Relaxed structures from a DFT study of interstitial Au in In2O3 (Ia-3)

They can include metastable forms and reference structures, such as a clean host or a free molecule. Learned potentials proposed many of the starting structures, and made any amorphous part.

A periodic cell (AuIn64O96, charge +3, atomic moments summing to 1.9 μB), relaxed in r2SCAN:
161
Lattice="-10.1568 -10.1568 0 -10.1568 0 -10.1568 0 -10.1568 -10.1568" pbc="T T T"
O -11.631 -11.546 -19.314
Au -19.081 -19.079 -19.079
O -14.272 -13.819 -18.967
O -16.592 -16.215 -18.92
In -13.05 -15.25 -17.768
In -12.388 -10.169 -17.749
In -15.249 -12.702 -17.438
In -10.326 -7.47 -17.274
O -8.828 -9.22 -16.763
O -16.577 -14.288 -16.672
O -13.906 -11.137 -16.664
O -16.215 -18.919 -16.593
O -14.288 -16.67 -16.578
O -11.137 -11.568 -16.59
O -18.919 -16.592 -16.216
O -13.822 -13.899 -16.215
O -11.604 -8.797 -16.198
In -12.702 -17.437 -15.25
In -17.767 -13.051 -15.252
In -15.232 -15.232 -15.233
In -12.719 -12.369 -15.231
In -10.19 -10.175 -15.225
In -7.61 -7.956 -15.241
In -10.161 -5.052 -15.202
O -13.819 -18.966 -14.272
O -16.671 -16.577 -14.289
O -11.585 -13.897 -14.281
O -8.74 -11.497 -14.301
O -13.816 -8.832 -14.276
O -9.191 -8.737 -13.957
O -11.136 -16.662 -13.907
O -16.214 -13.822 -13.901
O -14.28 -11.584 -13.899
O -11.128 -6.512 -13.904
O -13.899 -16.214 -13.822
O -18.966 -14.272 -13.82
O -8.833 -14.275 -13.816
O -11.515 -11.136 -13.82
O -6.425 -9.192 -13.834
In -15.25 -17.767 -13.051
In -10.166 -12.698 -13.051
In -17.437 -15.249 -12.703
In -12.369 -15.229 -12.721
In -13.05 -10.165 -12.699
In -7.96 -10.17 -12.714
In -2.937 -10.166 -12.735
In -12.359 -5.087 -12.694
In -10.17 -17.748 -12.389
In -15.229 -12.72 -12.371
In -5.087 -12.694 -12.36
In -10.164 -7.627 -12.368
O -11.549 -19.312 -11.632
O -8.797 -16.2 -11.605
O -13.897 -14.281 -11.585
O -16.588 -11.138 -11.57
O -6.416 -11.134 -11.593
O -11.514 -9.187 -11.593
O -8.828 -6.052 -11.593
O -11.136 -13.82 -11.516
O -19.311 -11.634 -11.55
O -9.188 -11.591 -11.514
O -14.301 -8.74 -11.498
O -4.13 -8.74 -11.513
O -6.059 -6.512 -11.511
O -11.122 -3.627 -11.493
O -8.744 -8.827 -11.158
O -11.569 -16.589 -11.139
O -16.662 -13.906 -11.138
O -6.512 -13.904 -11.129
O -13.819 -11.515 -11.137
O -3.627 -11.492 -11.123
O -11.592 -6.416 -11.134
In -7.471 -17.274 -10.326
In -10.175 -15.225 -10.19
In -5.052 -15.201 -10.161
In -12.698 -13.051 -10.166
In -17.747 -12.389 -10.171
In -7.627 -12.367 -10.165
In -15.224 -10.19 -10.176
In -10.169 -10.169 -10.17
In -5.085 -10.168 -10.161
In -12.713 -7.959 -10.171
In -2.595 -7.926 -10.207
In -7.628 -7.29 -10.171
In -10.16 -5.084 -10.169
In -5.091 -5.091 -10.172
In -12.735 -2.936 -10.167
O -8.738 -13.956 -9.191
O -11.592 -11.514 -9.188
O -16.761 -8.828 -9.22
O -6.5 -8.827 -9.196
O -13.833 -6.424 -9.193
O -3.664 -6.421 -9.196
O -8.754 -3.693 -9.176
O -9.22 -16.761 -8.829
O -14.276 -13.815 -8.833
O -16.198 -11.605 -8.798
O -6.052 -11.592 -8.829
O -3.694 -9.175 -8.754
O -11.157 -8.745 -8.828
O -0.965 -8.75 -8.809
O -9.195 -6.499 -8.828
O -8.809 -0.963 -8.754
O -11.497 -14.301 -8.741
O -8.827 -11.157 -8.745
O -13.956 -9.19 -8.738
O -6.43 -6.055 -8.748
O -11.513 -4.128 -8.741
In -10.171 -12.713 -7.96
In -15.24 -7.609 -7.956
In -5.097 -7.622 -7.965
In -10.206 -2.594 -7.928
In -7.956 -15.24 -7.61
In -12.367 -10.164 -7.627
In -7.29 -10.17 -7.628
In -7.965 -5.096 -7.623
In -2.921 -5.069 -7.636
In -17.273 -10.325 -7.473
In -10.17 -7.628 -7.291
In -5.045 -2.59 -7.259
O -13.903 -11.128 -6.513
O -8.827 -9.195 -6.5
O -11.511 -6.059 -6.512
O -6.432 -4.123 -6.512
O -9.193 -13.833 -6.426
O -11.133 -11.592 -6.417
O -6.055 -8.748 -6.43
O -4.123 -6.511 -6.432
O -1.413 -5.956 -6.434
O -9.196 -3.663 -6.422
O -6.511 -11.511 -6.06
O -11.592 -8.828 -6.053
O -8.748 -6.43 -6.056
O -3.652 -3.752 -6.044
O -6.434 -1.413 -5.958
In -12.693 -12.358 -5.088
In -15.202 -10.16 -5.053
In -10.169 -10.16 -5.085
In -5.091 -10.171 -5.092
In -7.623 -7.965 -5.097
In -10.171 -5.091 -5.092
In -5.09 -5.089 -5.09
In -7.636 -2.92 -5.07
In -2.59 -7.258 -5.045
O -8.74 -11.513 -4.13
O -6.512 -6.431 -4.123
O -1.446 -3.744 -4.104
O -6.044 -3.652 -3.753
O -6.421 -9.195 -3.665
O -9.175 -8.754 -3.693
O -3.752 -6.043 -3.652
O -4.104 -1.445 -3.745
O -11.492 -11.122 -3.627
In -10.166 -12.735 -2.938
In -5.069 -7.636 -2.921
In -7.926 -10.208 -2.596
In -7.259 -5.045 -2.591
O -5.957 -6.435 -1.413
O -3.745 -4.103 -1.445
O -8.755 -8.812 -0.962
In -0.321 -0.324 -0.327

A periodic cell (AuIn64O96, charge +1), relaxed in r2SCAN:
161
Lattice="-10.1568 -10.1568 0 -10.1568 0 -10.1568 0 -10.1568 -10.1568" pbc="T T T"
O -11.544 -11.535 -19.371
O -14.264 -13.805 -18.97
O -16.58 -16.202 -18.887
In -13.056 -15.245 -17.774
In -12.392 -10.209 -17.779
In -15.25 -12.7 -17.429
In -10.195 -7.559 -17.446
O -8.608 -8.99 -16.9
Au -9.692 -10.695 -16.792
O -16.583 -14.271 -16.657
O -11.328 -11.924 -16.673
O -16.106 -18.888 -16.584
O -14.257 -16.661 -16.578
O -13.911 -11.126 -16.624
O -18.895 -16.574 -16.192
O -13.842 -13.915 -16.206
O -11.617 -8.795 -16.134
In -7.535 -7.935 -15.28
In -12.687 -17.434 -15.238
In -15.238 -15.248 -15.238
In -17.776 -13.043 -15.233
In -12.783 -12.425 -15.168
In -10.151 -5.082 -15.22
In -10.494 -9.827 -14.593
O -13.784 -18.976 -14.251
O -16.637 -16.578 -14.263
O -11.585 -13.91 -14.237
O -8.796 -11.428 -14.174
O -13.809 -8.812 -14.249
O -11.117 -16.665 -13.898
O -16.2 -13.82 -13.898
O -14.324 -11.575 -13.879
O -11.139 -6.526 -13.888
O -13.887 -16.209 -13.812
O -18.966 -14.275 -13.801
O -8.816 -14.248 -13.839
O -6.402 -9.186 -13.825
O -9.083 -8.575 -13.838
O -11.629 -11.229 -13.671
In -15.209 -17.78 -13.03
In -10.131 -12.736 -12.996
In -12.348 -15.258 -12.684
In -17.412 -15.24 -12.703
In -2.863 -10.163 -12.686
In -7.903 -10.149 -12.656
In -12.363 -5.068 -12.706
In -13.146 -10.151 -12.638
In -10.149 -17.774 -12.354
In -5.082 -12.692 -12.361
In -15.241 -12.723 -12.344
In -10.136 -7.545 -12.287
O -11.477 -9.189 -11.656
O -11.484 -19.349 -11.567
O -8.818 -16.19 -11.592
O -13.884 -14.276 -11.575
O -16.563 -11.127 -11.596
O -6.398 -11.126 -11.562
O -8.782 -6.038 -11.57
O -11.124 -13.825 -11.481
O -19.333 -11.588 -11.51
O -9.177 -11.58 -11.471
O -14.273 -8.7 -11.485
O -4.097 -8.74 -11.486
O -6.035 -6.514 -11.497
O -11.119 -3.663 -11.51
O -11.574 -16.589 -11.116
O -16.644 -13.914 -11.127
O -6.507 -13.885 -11.129
O -13.819 -11.517 -11.111
O -3.648 -11.5 -11.125
O -8.726 -8.812 -11.117
O -11.594 -6.416 -11.131
In -7.618 -17.416 -10.164
In -10.154 -15.234 -10.152
In -5.089 -15.225 -10.157
In -17.749 -12.368 -10.193
In -20.295 -10.16 -10.167
In -15.211 -10.16 -10.177
In -10.154 -10.162 -10.16
In -12.687 -7.958 -10.158
In -10.143 -5.11 -10.192
In -5.06 -5.097 -10.155
In -12.71 -2.896 -10.188
In -12.689 -13.051 -10.145
In -7.612 -12.354 -10.137
In -5.067 -10.163 -10.146
In -2.531 -7.972 -10.148
In -7.592 -7.282 -10.143
O -8.729 -13.894 -9.181
O -11.578 -11.499 -9.195
O -16.591 -8.788 -9.244
O -6.49 -8.822 -9.181
O -13.808 -6.412 -9.206
O -3.642 -6.436 -9.176
O -8.702 -3.78 -9.236
O -16.138 -11.616 -8.851
O -9.193 -16.65 -8.823
O -14.261 -13.826 -8.812
O -6.043 -11.58 -8.808
O -0.984 -8.762 -8.775
O -11.12 -8.731 -8.841
O -9.177 -6.512 -8.822
O -11.538 -4.209 -8.817
O -8.728 -0.964 -8.806
O -11.494 -14.271 -8.72
O -8.816 -11.124 -8.724
O -13.873 -9.192 -8.744
O -3.734 -9.203 -8.719
O -6.403 -6.053 -8.726
In -10.194 -2.742 -8.102
In -10.153 -12.697 -7.957
In -15.199 -7.596 -7.984
In -5.073 -7.625 -7.951
In -17.228 -10.147 -7.71
In -7.963 -15.231 -7.615
In -12.344 -10.162 -7.623
In -7.278 -10.156 -7.613
In -7.938 -5.101 -7.608
In -2.889 -5.073 -7.616
In -10.155 -7.619 -7.283
In -5.061 -2.556 -7.264
O -13.885 -11.135 -6.51
O -8.816 -9.183 -6.504
O -11.499 -6.042 -6.514
O -1.358 -6.038 -6.489
O -6.438 -4.075 -6.498
O -9.19 -3.675 -6.456
O -9.193 -13.816 -6.412
O -11.121 -11.581 -6.422
O -6.053 -8.726 -6.413
O -4.14 -6.478 -6.416
O -11.578 -8.815 -6.062
O -6.493 -1.317 -6.054
O -6.511 -11.499 -6.047
O -8.738 -6.422 -6.049
O -3.653 -3.74 -6.035
In -12.683 -12.355 -5.081
In -15.194 -10.162 -5.068
In -10.153 -10.156 -5.082
In -5.103 -10.146 -5.073
In -7.627 -7.954 -5.075
In -2.599 -7.221 -5.072
In -10.165 -5.075 -5.088
In -5.113 -5.046 -5.075
In -7.664 -2.815 -5.088
O -8.727 -11.498 -4.114
O -6.517 -6.402 -4.112
O -1.42 -3.745 -4.112
O -11.489 -11.128 -3.656
O -9.187 -8.736 -3.736
O -3.764 -6.02 -3.651
O -6.081 -3.612 -3.748
O -4.091 -1.429 -3.733
O -6.419 -9.168 -3.644
In -10.15 -12.696 -2.888
In -5.096 -7.593 -2.882
In -7.958 -10.158 -2.544
In -7.282 -5.058 -2.547
O -3.748 -4.11 -1.435
O -6.054 -6.484 -1.345
O -8.722 -8.809 -0.968

A periodic cell (AuIn64O96, charge +2, atomic moments summing to 0.9 μB), relaxed in r2SCAN:
161
Lattice="-10.1568 -10.1568 0 -10.1568 0 -10.1568 0 -10.1568 -10.1568" pbc="T T T"
In -10.151 -10.156 -20.292
O -11.56 -11.537 -19.342
O -14.268 -13.808 -18.969
O -16.577 -16.199 -18.891
In -13.06 -15.249 -17.771
In -12.391 -10.22 -17.78
In -15.259 -12.704 -17.437
In -10.167 -7.565 -17.446
O -8.6 -9.022 -16.79
O -16.584 -14.271 -16.651
O -16.09 -18.881 -16.573
O -14.256 -16.659 -16.573
O -11.289 -11.893 -16.619
O -13.9 -11.136 -16.622
Au -9.565 -10.779 -16.505
O -18.887 -16.578 -16.2
O -13.846 -13.914 -16.211
O -11.606 -8.8 -16.173
In -7.516 -7.913 -15.261
In -12.681 -17.435 -15.238
In -15.235 -15.243 -15.232
In -17.777 -13.041 -15.228
In -12.802 -12.431 -15.164
In -10.146 -5.083 -15.224
In -10.697 -9.621 -14.485
O -8.858 -11.394 -14.321
O -13.765 -8.824 -14.26
O -13.775 -18.974 -14.242
O -16.63 -16.568 -14.247
O -11.594 -13.912 -14.244
O -11.112 -16.665 -13.891
O -16.203 -13.815 -13.89
O -14.339 -11.577 -13.87
O -11.134 -6.563 -13.901
O -13.882 -16.208 -13.812
O -18.969 -14.279 -13.797
O -8.811 -14.212 -13.832
O -6.398 -9.179 -13.828
O -9.089 -8.573 -13.828
O -11.646 -11.218 -13.686
In -15.198 -17.772 -13.019
In -10.169 -12.729 -13.033
In -12.352 -15.262 -12.677
In -17.406 -15.228 -12.693
In -2.855 -10.164 -12.68
In -7.909 -10.116 -12.684
In -12.36 -5.069 -12.704
In -13.183 -10.175 -12.613
In -5.074 -12.689 -12.363
In -10.149 -17.779 -12.347
In -15.258 -12.725 -12.328
In -10.112 -7.507 -12.258
O -11.47 -9.184 -11.713
O -8.816 -16.191 -11.596
O -13.887 -14.274 -11.572
O -9.166 -11.559 -11.568
O -16.578 -11.125 -11.565
O -6.407 -11.115 -11.589
O -11.482 -19.352 -11.548
O -11.123 -13.814 -11.489
O -14.28 -8.703 -11.48
O -4.092 -8.739 -11.481
O -6.033 -6.508 -11.491
O -8.775 -6.012 -11.548
O -11.121 -3.658 -11.5
O -19.332 -11.586 -11.448
O -11.571 -16.589 -11.108
O -16.654 -13.907 -11.106
O -6.501 -13.88 -11.139
O -13.842 -11.521 -11.088
O -3.651 -11.499 -11.121
O -8.722 -8.801 -11.119
O -11.591 -6.407 -11.127
In -7.615 -17.411 -10.165
In -10.151 -15.229 -10.158
In -5.088 -15.222 -10.16
In -17.761 -12.365 -10.152
In -7.612 -12.348 -10.168
In -15.228 -10.154 -10.157
In -10.156 -10.158 -10.192
In -5.07 -10.161 -10.151
In -12.69 -7.954 -10.165
In -10.147 -5.092 -10.173
In -12.719 -2.897 -10.182
In -12.688 -13.053 -10.146
In -2.53 -7.97 -10.137
In -7.586 -7.274 -10.135
In -5.061 -5.094 -10.148
O -8.727 -13.885 -9.198
O -11.569 -11.493 -9.217
O -16.61 -8.787 -9.221
O -6.488 -8.821 -9.182
O -13.807 -6.411 -9.209
O -3.641 -6.434 -9.171
O -8.715 -3.756 -9.208
O -11.119 -8.73 -8.864
O -9.188 -16.649 -8.823
O -14.26 -13.817 -8.811
O -16.181 -11.608 -8.829
O -6.048 -11.582 -8.821
O -8.816 -11.119 -8.769
O -9.179 -6.505 -8.819
O -11.543 -4.198 -8.803
O -11.489 -14.267 -8.723
O -13.876 -9.19 -8.745
O -3.731 -9.205 -8.715
O -0.975 -8.774 -8.747
O -6.402 -6.052 -8.72
O -8.817 -0.949 -8.633
In -10.218 -2.729 -8.066
In -10.146 -12.691 -7.966
In -15.196 -7.588 -7.981
In -5.073 -7.628 -7.953
In -17.222 -10.126 -7.67
In -7.957 -15.219 -7.624
In -12.337 -10.162 -7.632
In -7.281 -10.158 -7.624
In -7.941 -5.104 -7.605
In -2.883 -5.069 -7.621
In -10.155 -7.622 -7.287
In -5.052 -2.553 -7.261
O -13.877 -11.137 -6.514
O -8.813 -9.188 -6.505
O -1.353 -6.051 -6.493
O -11.495 -6.043 -6.514
O -6.425 -4.085 -6.508
O -9.191 -13.814 -6.417
O -11.113 -11.58 -6.426
O -6.048 -8.73 -6.412
O -4.141 -6.475 -6.422
O -9.189 -3.673 -6.443
O -6.513 -11.499 -6.054
O -11.572 -8.819 -6.067
O -8.736 -6.422 -6.043
O -3.644 -3.744 -6.032
O -6.483 -1.323 -6.032
In -12.67 -12.36 -5.08
In -15.174 -10.159 -5.063
In -10.147 -10.159 -5.076
In -5.103 -10.149 -5.077
In -7.622 -7.958 -5.074
In -2.616 -7.198 -5.093
In -10.164 -5.083 -5.082
In -5.105 -5.051 -5.076
In -7.623 -2.862 -5.098
O -8.721 -11.5 -4.083
O -6.515 -6.401 -4.112
O -1.412 -3.757 -4.104
O -9.176 -8.74 -3.725
O -6.07 -3.62 -3.748
O -4.079 -1.431 -3.733
O -11.478 -11.137 -3.646
O -6.404 -9.171 -3.637
O -3.76 -6.025 -3.649
In -10.141 -12.698 -2.867
In -5.091 -7.593 -2.882
In -7.954 -10.151 -2.523
In -7.28 -5.059 -2.544
O -3.746 -4.111 -1.438
O -6.052 -6.486 -1.345
O -8.727 -8.816 -0.941

A periodic cell (AuIn64O96, charge +4, atomic moments summing to 0.9 μB), relaxed in r2SCAN:
161
Lattice="-10.1568 -10.1568 0 -10.1568 0 -10.1568 0 -10.1568 -10.1568" pbc="T T T"
O -11.64 -11.567 -19.3
Au -19.049 -19.119 -19.113
O -14.271 -13.819 -18.96
O -16.583 -16.223 -18.888
In -13.045 -15.246 -17.756
In -12.361 -10.181 -17.743
In -15.245 -12.692 -17.437
In -10.313 -7.413 -17.307
O -8.847 -9.178 -17.017
O -16.569 -14.274 -16.668
O -13.897 -11.127 -16.663
O -16.239 -18.928 -16.597
O -14.286 -16.662 -16.555
O -11.121 -11.567 -16.587
O -18.905 -16.586 -16.212
O -13.814 -13.889 -16.212
O -11.576 -8.773 -16.239
In -12.697 -17.426 -15.239
In -20.308 -15.198 -15.195
In -15.223 -15.21 -15.221
In -17.759 -13.035 -15.248
In -12.719 -12.362 -15.224
In -10.201 -10.164 -15.241
In -7.58 -7.915 -15.244
O -13.818 -18.954 -14.268
O -16.656 -16.555 -14.281
O -11.581 -13.887 -14.28
O -8.741 -11.478 -14.336
O -13.805 -8.826 -14.271
O -9.178 -8.727 -14.032
O -11.137 -16.652 -13.9
O -16.211 -13.804 -13.896
O -14.278 -11.576 -13.898
O -11.12 -6.512 -13.908
O -13.894 -16.201 -13.811
O -18.957 -14.264 -13.816
O -8.832 -14.259 -13.805
O -11.512 -11.117 -13.827
O -6.423 -9.173 -13.842
In -10.166 -12.683 -13.058
In -15.245 -17.752 -13.046
In -17.433 -15.241 -12.699
In -12.369 -15.208 -12.718
In -13.05 -10.16 -12.7
In -7.95 -10.17 -12.736
In -2.945 -10.161 -12.739
In -12.356 -5.081 -12.693
In -10.189 -17.727 -12.369
In -15.22 -12.715 -12.37
In -5.082 -12.691 -12.358
In -10.159 -7.623 -12.384
O -11.563 -19.303 -11.629
O -8.812 -16.182 -11.616
O -13.896 -14.27 -11.579
O -16.594 -11.129 -11.552
O -6.406 -11.126 -11.605
O -11.518 -9.172 -11.6
O -8.825 -6.054 -11.598
O -11.139 -13.796 -11.516
O -19.304 -11.62 -11.547
O -9.183 -11.575 -11.53
O -14.316 -8.739 -11.484
O -4.138 -8.735 -11.512
O -6.056 -6.505 -11.507
O -11.113 -3.618 -11.483
O -8.741 -8.821 -11.19
O -11.569 -16.571 -11.125
O -16.652 -13.904 -11.14
O -6.512 -13.902 -11.119
O -13.817 -11.505 -11.137
O -3.615 -11.489 -11.119
O -11.599 -6.412 -11.14
In -7.512 -17.187 -10.288
In -10.181 -15.178 -10.185
In -5.045 -15.199 -10.156
In -12.701 -13.034 -10.161
In -17.738 -12.407 -10.166
In -7.62 -12.342 -10.172
In -15.225 -10.198 -10.175
In -10.175 -10.154 -10.18
In -5.069 -10.17 -10.159
In -12.726 -7.947 -10.174
In -2.604 -7.909 -10.23
In -7.617 -7.295 -10.176
In -10.162 -5.1 -10.171
In -5.085 -5.089 -10.168
In -12.739 -2.949 -10.162
O -8.727 -13.916 -9.19
O -11.599 -11.489 -9.187
O -16.974 -8.865 -9.186
O -6.472 -8.824 -9.194
O -13.836 -6.424 -9.177
O -3.652 -6.412 -9.188
O -8.745 -3.725 -9.176
O -9.239 -16.662 -8.821
O -14.272 -13.812 -8.832
O -16.169 -11.607 -8.798
O -6.043 -11.579 -8.828
O -8.825 -11.125 -8.753
O -3.617 -9.155 -8.765
O -0.783 -8.829 -8.841
O -11.184 -8.733 -8.825
O -9.187 -6.515 -8.827
O -11.498 -14.267 -8.731
O -14.021 -9.173 -8.728
O -6.421 -6.059 -8.748
O -11.51 -4.145 -8.739
O -8.786 -1.079 -8.718
In -10.168 -12.684 -7.954
In -5.08 -7.615 -7.96
In -15.241 -7.587 -7.917
In -10.207 -2.627 -7.918
In -7.955 -15.2 -7.604
In -12.377 -10.151 -7.622
In -7.287 -10.156 -7.622
In -7.952 -5.117 -7.612
In -2.914 -5.054 -7.631
In -17.258 -10.385 -7.451
In -10.171 -7.628 -7.284
In -5.027 -2.598 -7.248
O -13.901 -11.117 -6.512
O -8.824 -9.191 -6.471
O -11.507 -6.058 -6.506
O -6.423 -4.126 -6.509
O -9.19 -13.815 -6.42
O -11.135 -11.581 -6.408
O -6.047 -8.736 -6.427
O -4.11 -6.506 -6.428
O -1.408 -5.934 -6.428
O -9.185 -3.68 -6.414
O -6.505 -11.498 -6.062
O -11.591 -8.822 -6.041
O -8.747 -6.435 -6.041
O -3.642 -3.746 -6.032
O -6.412 -1.428 -5.928
In -12.684 -12.354 -5.081
In -10.172 -10.153 -5.068
In -5.084 -10.161 -5.092
In -7.616 -7.961 -5.081
In -10.168 -5.089 -5.084
In -5.081 -5.088 -5.083
In -7.632 -2.931 -5.064
In -15.192 -10.154 -5.044
In -2.582 -7.253 -5.046
O -8.736 -11.505 -4.129
O -6.507 -6.426 -4.111
O -1.44 -3.74 -4.096
O -6.413 -9.19 -3.657
O -6.036 -3.651 -3.746
O -4.097 -1.443 -3.744
O -11.485 -11.116 -3.611
O -9.162 -8.755 -3.622
O -3.745 -6.042 -3.646
In -10.159 -12.736 -2.936
In -5.067 -7.626 -2.911
In -7.916 -10.216 -2.596
In -7.253 -5.035 -2.589
O -5.969 -6.439 -1.389
O -3.744 -4.104 -1.444
O -8.828 -8.796 -0.829
In -0.377 -0.373 -0.357

A periodic cell (AuIn32O48, charge +4, atomic moments summing to 0.9 μB), relaxed in r2SCAN:
81
Lattice="0 0 -10.1568 0 10.1568 0 10.1568 0 0" pbc="T T T"
O 1.37 6.387 -9.269
O 6.54 3.741 -9.22
O 8.69 8.787 -9.207
O 3.489 1.406 -9.067
O 9.112 1.388 -8.854
O 6.365 0.916 -8.77
O 1.104 3.483 -8.787
O 3.745 4.098 -8.771
O 8.828 5.985 -8.773
O 6.047 6.493 -8.84
O 4.074 8.716 -8.819
O 1.277 9.111 -8.76
In 5.311 2.531 -7.97
In 10.07 7.584 -7.981
In 2.257 5.331 -7.715
Au 2.515 2.519 -7.638
In 7.277 5.113 -7.626
In 2.773 9.862 -7.556
In 7.913 10.084 -7.644
In 9.876 2.509 -7.298
In 5.122 7.613 -7.29
O 1.288 0.938 -6.499
O 3.924 1.563 -6.485
O 8.821 4.123 -6.499
O 3.756 6.086 -6.513
O 0.959 6.481 -6.451
O 6.359 9.215 -6.495
O 6.078 3.652 -6.415
O 9.142 8.702 -6.43
O 1.541 3.632 -6.212
O 6.501 6.41 -6.062
O 8.648 1.298 -6.048
O 3.663 8.808 -6.003
In 5.08 5.081 -5.077
In 10.095 5.135 -5.101
In 2.527 7.258 -5.051
In 7.578 7.947 -5.07
In 10.056 10.108 -5.058
In 7.598 2.867 -5.037
In 5.059 10.101 -5.016
In 2.444 2.187 -4.809
O 6.454 1.317 -4.12
O 3.627 3.74 -4.098
O 8.7 6.415 -4.129
O 1.384 8.8 -4.15
O 9.211 3.652 -3.787
O 4.096 6.498 -3.752
O 0.875 1.357 -3.726
O 6.41 4.094 -3.665
O 1.31 6.018 -3.701
O 6.025 8.702 -3.732
O 8.771 9.162 -3.65
O 3.714 0.933 -3.648
In 5.099 2.53 -2.902
In 10.119 7.604 -2.908
In 2.871 5.124 -2.566
In 7.947 5.077 -2.573
In 2.158 10.076 -2.55
In 7.239 10.122 -2.539
In 10.087 2.512 -2.213
In 5.069 7.595 -2.205
O 1.314 4.111 -1.468
O 6.417 6.038 -1.461
O 8.777 0.947 -1.447
O 4.152 3.685 -1.389
O 9.162 6.497 -1.38
O 0.936 8.7 -1.363
O 3.719 9.18 -1.415
O 5.976 1.392 -1.328
O 1.401 1.303 -1.019
O 8.731 3.725 -0.993
O 3.647 6.396 -0.965
O 6.487 8.786 -0.983
In 2.583 2.856 -0.308
In 7.589 2.173 -0.074
In 5.132 5.089 -0.055
In 10.126 5.097 -0.098
In 2.505 7.939 -0.063
In 7.61 7.254 -0.043
In 5.089 10.068 -0.014
In 10.109 10.117 -0.037

A periodic cell (AuIn32O48, charge +5), relaxed in HSE06:
81
Lattice="0 0 -10.1568 0 10.1568 0 10.1568 0 0" pbc="T T T"
O 3.249 1.303 -9.174
O 6.482 3.74 -9.171
O 1.418 6.413 -9.159
O 8.709 8.721 -9.154
Au 1.217 1.206 -8.958
O 1.002 3.236 -8.86
O 1.364 9.364 -8.878
O 6.425 1.007 -8.759
O 9.375 1.284 -8.809
O 3.735 4.09 -8.751
O 8.842 5.96 -8.757
O 6.069 6.497 -8.81
O 4.128 8.729 -8.806
In 5.113 2.593 -7.896
In 10.082 7.505 -7.906
In 2.278 5.103 -7.571
In 7.256 5.094 -7.607
In 7.949 10.119 -7.594
In 3.101 9.979 -7.453
In 5.149 7.58 -7.249
In 9.99 2.712 -7.074
O 1.315 0.992 -6.925
O 3.781 6.049 -6.496
O 6.431 9.199 -6.503
O 4.101 1.413 -6.441
O 6.06 3.669 -6.395
O 8.763 4.21 -6.42
O 1.004 6.473 -6.426
O 9.203 8.745 -6.428
O 1.424 3.724 -6.075
O 8.741 1.359 -6.046
O 6.532 6.425 -6.047
O 3.756 8.752 -5.955
In 5.138 0.003 -5.05
In 2.603 2.268 -5.063
In 5.123 5.113 -5.051
In 2.569 7.244 -5.071
In 7.615 7.951 -5.065
In 7.59 2.916 -5.026
In 0.014 5.116 -5.039
In 10.092 10.142 -5.042
O 1.418 8.831 -4.207
O 6.507 1.356 -4.107
O 3.679 3.77 -4.116
O 8.738 6.425 -4.113
O 3.75 0.993 -3.694
O 1.017 1.406 -3.749
O 9.209 3.663 -3.745
O 1.366 6.057 -3.668
O 4.129 6.521 -3.739
O 6.063 8.728 -3.74
O 6.436 4.118 -3.643
O 8.823 9.191 -3.618
In 0.005 7.576 -2.969
In 5.103 2.558 -2.92
In 2.272 10.069 -2.662
In 2.927 5.138 -2.585
In 7.961 5.101 -2.56
In 7.205 10.152 -2.588
In 10.129 2.572 -2.227
In 5.112 7.604 -2.214
O 8.729 1.014 -1.469
O 4.219 3.744 -1.411
O 1.37 4.115 -1.434
O 6.436 6.052 -1.437
O 9.202 6.545 -1.353
O 1.024 8.695 -1.445
O 3.748 9.192 -1.421
O 5.969 1.408 -1.334
O 8.755 3.738 -0.972
O 3.673 6.42 -0.967
O 6.556 8.812 -0.974
O 1.289 1.348 -0.798
In 9.758 9.748 -0.422
In 2.721 3.089 -0.183
In 7.514 2.261 -0.095
In 10.152 5.123 -0.084
In 5.126 5.127 -0.006
In 7.588 7.196 -0.013
In 2.582 7.938 -0.045
In 5.133 10.081 -0.024

A periodic cell (AuIn32O48, charge +4, net moment 1 μB), relaxed in HSE06:
81
Lattice="0 0 -10.1568 0 10.1568 0 10.1568 0 0" pbc="T T T"
O 3.309 1.293 -9.182
O 6.498 3.733 -9.176
O 1.428 6.425 -9.178
O 8.685 8.759 -9.158
Au 1.265 1.188 -8.968
O 6.434 1.009 -8.765
O 9.402 1.319 -8.841
O 0.946 3.645 -8.813
O 6.057 6.485 -8.816
O 4.168 8.73 -8.808
O 3.757 4.082 -8.745
O 8.816 6.018 -8.742
O 1.392 9.091 -8.742
In 5.101 2.574 -7.913
In 10.11 7.534 -7.913
In 2.227 5.084 -7.599
In 7.256 5.094 -7.612
In 7.956 10.139 -7.597
In 3.082 9.945 -7.46
In 5.142 7.566 -7.252
In 10.022 2.742 -7.148
O 1.333 0.984 -6.907
O 3.757 6.029 -6.511
O 6.436 9.195 -6.506
O 4.105 1.388 -6.444
O 6.055 3.656 -6.407
O 8.761 4.205 -6.428
O 0.986 6.466 -6.417
O 9.197 8.752 -6.427
O 8.762 1.381 -6.081
O 1.415 3.708 -6.034
O 6.522 6.42 -6.044
O 3.76 8.734 -5.951
In 2.598 2.244 -5.077
In 5.107 5.094 -5.069
In 2.556 7.231 -5.079
In 7.621 7.952 -5.074
In 5.137 10.154 -5.055
In 10.108 10.151 -5.068
In 7.597 2.91 -5.043
In 0.011 5.105 -5.035
O 1.42 8.829 -4.2
O 6.512 1.35 -4.114
O 3.679 3.751 -4.119
O 8.736 6.426 -4.107
O 1.013 1.401 -3.751
O 3.75 0.981 -3.691
O 9.198 3.659 -3.745
O 1.36 6.061 -3.661
O 4.125 6.507 -3.745
O 6.064 8.721 -3.743
O 6.432 4.114 -3.65
O 8.825 9.197 -3.637
In 0.001 7.586 -2.955
In 5.098 2.553 -2.915
In 2.92 5.119 -2.589
In 7.963 5.095 -2.555
In 2.259 10.081 -2.644
In 7.215 10.146 -2.589
In 10.136 2.573 -2.229
In 5.105 7.6 -2.217
O 8.742 1.008 -1.477
O 1.357 4.116 -1.465
O 4.188 3.718 -1.395
O 6.435 6.049 -1.437
O 1.015 8.715 -1.429
O 3.74 9.183 -1.42
O 5.984 1.406 -1.343
O 9.201 6.539 -1.345
O 8.747 3.736 -0.98
O 3.679 6.408 -0.976
O 6.54 8.81 -0.981
O 1.321 1.362 -0.815
In 9.788 9.788 -0.374
In 7.533 2.251 -0.093
In 2.657 3.129 -0.133
In 5.127 5.105 -0.011
In 10.145 5.113 -0.035
In 7.586 7.211 -0.009
In 2.59 7.918 -0.031
In 5.118 10.098 -0.026
